Relaxed structures: AlBN2

Shear strain was applied to AlBN2 between [1-100] and [0001]. The strain is the decrease of the right angle between them, in hundredths of a radian. Indices refer to the conventional cell of the ordered crystal (R3m). On the cubic axes of the simpler crystal in which B and Al aren't told apart, [0001] is of the type <111> and [1-100] is of the type <211>. Only the atoms relaxed in the strained cells.

AlBN2 (R3m), +0.75% shear strain between [1-100] and [0001], relaxed in r2SCAN (VASP):
{"group": "Cm", "cell": {"a": 4.932, "b": 2.848, "c": 9.431, "beta": 99.61}, "sites": [["Al", "2a", 0.257, 0.5, 0.2654], ["Al", "2a", 0.496, 0.5, 0.987], ["B", "2a", 0.0022, 0.5, 0.5073], ["B", "2a", 0.2417, 0, 0.7293], ["N", "2a", 0.1884, 0.5, 0.0667], ["N", "2a", 0.1884, 0, 0.5649], ["N", "2a", 0.4272, 0.5, 0.7854], ["N", "2a", 0.449, 0, 0.3439]]}

AlBN2 (R3m), +0.75% shear strain between [1-100] and [0001], relaxed in PBEsol (Quantum ESPRESSO):
{"group": "Cm", "cell": {"a": 4.925, "b": 2.844, "c": 9.462, "beta": 99.56}, "sites": [["Al", "2a", 0.2573, 0.5, 0.2655], ["Al", "2a", 0.4954, 0.5, 0.9859], ["B", "2a", 0.0028, 0.5, 0.5083], ["B", "2a", 0.2416, 0, 0.729], ["N", "2a", 0.1882, 0.5, 0.0669], ["N", "2a", 0.1884, 0, 0.565], ["N", "2a", 0.4265, 0.5, 0.7839], ["N", "2a", 0.4498, 0, 0.3456]]}

AlBN2 (R3m), +1.5% shear strain between [1-100] and [0001], relaxed in r2SCAN (VASP):
{"group": "Cm", "cell": {"a": 4.932, "b": 2.848, "c": 9.419, "beta": 99.19}, "sites": [["Al", "2a", 0.2588, 0.5, 0.2654], ["Al", "2a", 0.4964, 0.5, 0.987], ["B", "2a", 0.002, 0.5, 0.5073], ["B", "2a", 0.2403, 0, 0.7293], ["N", "2a", 0.1879, 0.5, 0.0667], ["N", "2a", 0.1886, 0, 0.5649], ["N", "2a", 0.426, 0.5, 0.7854], ["N", "2a", 0.45, 0, 0.3439]]}

AlBN2 (R3m), +1.5% shear strain between [1-100] and [0001], relaxed in PBEsol (Quantum ESPRESSO):
{"group": "Cm", "cell": {"a": 4.925, "b": 2.844, "c": 9.45, "beta": 99.14}, "sites": [["Al", "2a", 0.2594, 0.5, 0.2655], ["Al", "2a", 0.4956, 0.5, 0.9859], ["B", "2a", 0.0027, 0.5, 0.5083], ["B", "2a", 0.2401, 0, 0.729], ["N", "2a", 0.1875, 0.5, 0.0669], ["N", "2a", 0.1885, 0, 0.565], ["N", "2a", 0.425, 0.5, 0.7839], ["N", "2a", 0.4511, 0, 0.3456]]}

AlBN2 (R3m), +2.25% shear strain between [1-100] and [0001], relaxed in r2SCAN (VASP):
{"group": "Cm", "cell": {"a": 4.933, "b": 2.848, "c": 9.407, "beta": 98.77}, "sites": [["Al", "2a", 0.2606, 0.5, 0.2654], ["Al", "2a", 0.4967, 0.5, 0.987], ["B", "2a", 0.0018, 0.5, 0.5073], ["B", "2a", 0.239, 0, 0.7293], ["N", "2a", 0.1873, 0.5, 0.0668], ["N", "2a", 0.1887, 0, 0.5649], ["N", "2a", 0.4248, 0.5, 0.7854], ["N", "2a", 0.4511, 0, 0.3439]]}

AlBN2 (R3m), +2.25% shear strain between [1-100] and [0001], relaxed in PBEsol (Quantum ESPRESSO):
{"group": "Cm", "cell": {"a": 4.926, "b": 2.844, "c": 9.438, "beta": 98.73}, "sites": [["Al", "2a", 0.2614, 0.5, 0.2654], ["Al", "2a", 0.4959, 0.5, 0.9859], ["B", "2a", 0.0027, 0.5, 0.5083], ["B", "2a", 0.2387, 0, 0.729], ["N", "2a", 0.1869, 0.5, 0.067], ["N", "2a", 0.1886, 0, 0.565], ["N", "2a", 0.4236, 0.5, 0.7839], ["N", "2a", 0.4523, 0, 0.3456]]}
